Relaxed structures: Cd3HgTe4

The amount of Se in Cd3HgTe4 was varied, by putting it in place of one Te atom (next to 2 Cd and 2 Hg) in cells of 32, 16 and 8 atoms. In each cell the atoms and the lattice relaxed.

Cd3HgTe4 (P-4m2), relaxed in r2SCAN (VASP):
{"group": "P-4m2", "cell": {"a": 4.645, "c": 13.103}, "sites": [["Cd", "1d", 0, 0, 0.5], ["Cd", "2f", 0.5, 0.5, 0.2502], ["Hg", "1a", 0, 0, 0], ["Te", "2g", 0, 0.5, 0.1257], ["Te", "2g", 0, 0.5, 0.6249]]}

Cd3HgTe4 (P-4m2), relaxed in WC (Quantum ESPRESSO):
{"group": "P-4m2", "cell": {"a": 4.612, "c": 13.001}, "sites": [["Cd", "1d", 0, 0, 0.5], ["Cd", "2f", 0.5, 0.5, 0.2505], ["Hg", "1a", 0, 0, 0], ["Te", "2g", 0, 0.5, 0.126], ["Te", "2g", 0, 0.5, 0.6247]]}

Cd3HgTe4 (P-4m2), relaxed in vdW-DF-cx (SIESTA):
{"group": "P-4m2", "cell": {"a": 4.652, "c": 13.089}, "sites": [["Cd", "1d", 0, 0, 0.5], ["Cd", "2f", 0.5, 0.5, 0.2515], ["Hg", "1a", 0, 0, 0], ["Te", "2g", 0, 0.5, 0.1266], ["Te", "2g", 0, 0.5, 0.6243]]}

Se substituting for Te (next to 2 Cd and 2 Hg) in Cd3HgTe4 (P-4m2), 6.25% Se, relaxed in r2SCAN (VASP):
32
Lattice="0 9.2569 0 -9.2589 0 0 4.6294 4.6284 13.043" pbc="T T T"
Hg -4.629 0.02 0.007
Hg -4.629 4.608 0.007
Hg 0 0.058 0.071
Hg 0 4.57 0.071
Se 0 2.314 1.624
Te -4.629 6.943 1.636
Te -4.629 2.314 1.667
Te 0 6.943 1.653
Cd -7.063 2.314 3.164
Cd -2.196 2.314 3.164
Cd -6.94 6.943 3.278
Cd -2.319 6.943 3.278
Te -6.968 4.596 4.863
Te -2.291 4.596 4.863
Te -6.968 9.289 4.863
Te -2.291 9.289 4.863
Cd -4.629 4.596 6.474
Cd 0 4.615 6.536
Cd -4.629 9.29 6.474
Cd 0 9.27 6.536
Te -4.629 6.943 8.086
Te 0 6.943 8.153
Te -4.629 11.571 8.158
Te 0 11.571 8.204
Cd -2.337 6.943 9.76
Cd 2.337 6.943 9.76
Cd -2.335 11.571 9.827
Cd 2.335 11.571 9.827
Te -2.335 4.653 11.433
Te 2.335 4.653 11.433
Te -2.335 9.232 11.433
Te 2.335 9.232 11.433

Se substituting for Te (next to 2 Cd and 2 Hg) in Cd3HgTe4 (P-4m2), 6.25% Se, relaxed in PBEsol (VASP):
32
Lattice="0 9.1701 0 -9.1724 0 0 4.5862 4.5851 12.9144" pbc="T T T"
Hg -4.586 0.019 0.004
Hg -4.586 4.567 0.004
Hg 0 0.06 0.073
Hg 0 4.525 0.073
Se 0 2.293 1.607
Te -4.586 6.878 1.62
Te 0 6.878 1.637
Te -4.586 2.293 1.651
Cd -6.993 2.293 3.136
Cd -2.179 2.293 3.136
Cd -6.875 6.878 3.246
Cd -2.297 6.878 3.246
Te -6.903 4.554 4.817
Te -2.27 4.554 4.817
Te -6.903 9.202 4.817
Te -2.27 9.202 4.817
Cd -4.586 4.552 6.41
Cd -4.586 9.203 6.41
Cd 0 4.571 6.473
Cd 0 9.184 6.473
Te -4.586 6.878 8.004
Te 0 6.878 8.072
Te -4.586 11.463 8.077
Te 0 11.463 8.123
Cd -2.315 6.878 9.662
Cd 2.315 6.878 9.662
Cd -2.313 11.463 9.729
Cd 2.313 11.463 9.729
Te -2.314 4.61 11.318
Te 2.314 4.61 11.318
Te -2.314 9.145 11.318
Te 2.314 9.145 11.318

Se substituting for Te (next to 2 Cd and 2 Hg) in Cd3HgTe4 (P-4m2), 6.25% Se, relaxed in vdW-DF-cx (SIESTA):
32
Lattice="0 9.262 0 -9.269 0 0 4.6345 4.631 13.0493" pbc="T T T"
Hg -4.634 0.024 0.006
Hg -4.634 4.607 0.006
Hg 0 0.06 0.073
Hg 0 4.571 0.073
Se 0 2.316 1.625
Te -4.634 6.946 1.649
Te -4.634 2.316 1.688
Te 0 6.946 1.665
Cd -7.076 2.316 3.181
Cd -2.193 2.316 3.181
Cd -6.947 6.947 3.297
Cd -2.322 6.947 3.297
Te -6.977 4.598 4.873
Te -2.292 4.598 4.873
Te -6.977 9.295 4.873
Te -2.292 9.295 4.873
Cd -4.634 4.589 6.472
Cd 0 4.621 6.545
Cd -4.634 9.304 6.472
Cd 0 9.272 6.545
Te -4.634 6.947 8.069
Te 0 6.947 8.159
Te -4.634 11.578 8.16
Te 0 11.578 8.205
Cd -2.349 6.947 9.744
Cd 2.349 6.947 9.744
Cd -2.336 11.578 9.819
Cd 2.336 11.578 9.819
Te -2.338 4.657 11.425
Te 2.338 4.657 11.425
Te -2.338 9.236 11.425
Te 2.338 9.236 11.425

Se substituting for Te (next to 2 Cd and 2 Hg) in Cd3HgTe4 (P-4m2), 12.5% Se, relaxed in r2SCAN (VASP):
16
Lattice="-4.6114 4.6075 0 -4.6114 -4.6075 0 4.6114 0 12.9963" pbc="T T T"
Hg -4.611 -4.562 0.078
Hg -4.611 -0.046 0.078
Se -4.611 -2.304 1.619
Te -4.611 2.304 1.672
Cd -2.428 -2.304 3.166
Cd -2.184 2.304 3.166
Te -6.917 0 4.818
Te -2.306 0 4.818
Cd -4.611 0.044 6.466
Cd 0 -0.044 6.466
Te 0 2.304 8.077
Te 0 -2.304 8.166
Cd -2.345 -2.304 9.772
Cd -2.266 2.304 9.772
Te -2.306 0 11.421
Te 2.306 0 11.421

Se substituting for Te (next to 2 Cd and 2 Hg) in Cd3HgTe4 (P-4m2), 12.5% Se, relaxed in PBEsol (VASP):
16
Lattice="-4.5674 4.5633 0 -4.5674 -4.5633 0 4.5674 0 12.8722" pbc="T T T"
Hg -4.567 -4.514 0.077
Hg -4.567 -0.049 0.077
Se -4.567 -2.282 1.602
Te -4.567 2.282 1.655
Cd -2.401 -2.282 3.139
Cd -2.166 2.282 3.139
Te -6.851 0 4.774
Te -2.284 0 4.774
Cd -4.567 0.043 6.405
Cd 0 -0.043 6.405
Te 0 2.282 7.997
Te 0 -2.282 8.089
Cd -2.323 -2.282 9.677
Cd -2.244 2.282 9.677
Te -2.284 0 11.31
Te 2.284 0 11.31

Se substituting for Te (next to 2 Cd and 2 Hg) in Cd3HgTe4 (P-4m2), 12.5% Se, relaxed in vdW-DF-cx (SIESTA):
16
Lattice="-4.6158 4.6103 0 -4.6158 -4.6103 0 4.6158 0 13.0085" pbc="T T T"
Hg -4.616 -4.556 0.081
Hg -4.616 -0.054 0.081
Se -4.616 -2.305 1.627
Te -4.616 2.305 1.682
Cd -2.429 -2.305 3.186
Cd -2.186 2.305 3.186
Te -6.924 0 4.828
Te -2.308 0 4.828
Cd 0 -0.06 6.472
Cd -4.616 0.06 6.472
Te 0 2.305 8.062
Te 0 -2.305 8.183
Cd -2.364 -2.305 9.766
Cd -2.252 2.305 9.766
Te -2.308 0 11.42
Te 2.308 0 11.42

Se substituting for Te (next to 2 Cd and 2 Hg) in Cd3HgTe4 (P-4m2), 25% Se, relaxed in r2SCAN (VASP):
8
Lattice="4.5828 0 0 0 4.583 0 0 0 12.8495" pbc="T T T"
Hg 0 0 0.157
Se 0 2.292 1.632
Cd 2.291 2.292 3.045
Te 2.291 0 4.704
Cd 0 0 6.36
Te 0 2.292 8.03
Cd 2.291 2.292 9.692
Te 2.291 0 11.352

Se substituting for Te (next to 2 Cd and 2 Hg) in Cd3HgTe4 (P-4m2), 25% Se, relaxed in PBEsol (VASP):
8
Lattice="4.5396 0 0 0 4.5388 0 0 0 12.7364" pbc="T T T"
Hg 0 0 0.154
Se 0 2.269 1.616
Cd 2.27 2.269 3.024
Te 2.27 0 4.667
Cd 0 0 6.307
Te 0 2.269 7.958
Cd 2.27 2.269 9.604
Te 2.27 0 11.247

Se substituting for Te (next to 2 Cd and 2 Hg) in Cd3HgTe4 (P-4m2), 25% Se, relaxed in WC (Quantum ESPRESSO):
8
Lattice="4.5492 0 0 0 4.5484 0 0 0 12.7582" pbc="T T T"
Hg 0 0 0.166
Se 0 2.274 1.62
Cd 2.275 2.274 3.024
Te 2.275 0 4.671
Cd 0 0 6.316
Te 0 2.274 7.97
Cd 2.275 2.274 9.62
Te 2.275 0 11.267

Se substituting for Te (next to 2 Cd and 2 Hg) in Cd3HgTe4 (P-4m2), 25% Se, relaxed in vdW-DF-cx (SIESTA):
8
Lattice="4.5902 0 0 0 4.5887 0 0 0 12.8576" pbc="T T T"
Hg 0 0 0.162
Se 0 2.294 1.64
Cd 2.295 2.294 3.065
Te 2.295 0 4.714
Cd 0 0 6.366
Te 0 2.294 8.027
Cd 2.295 2.294 9.682
Te 2.295 0 11.345
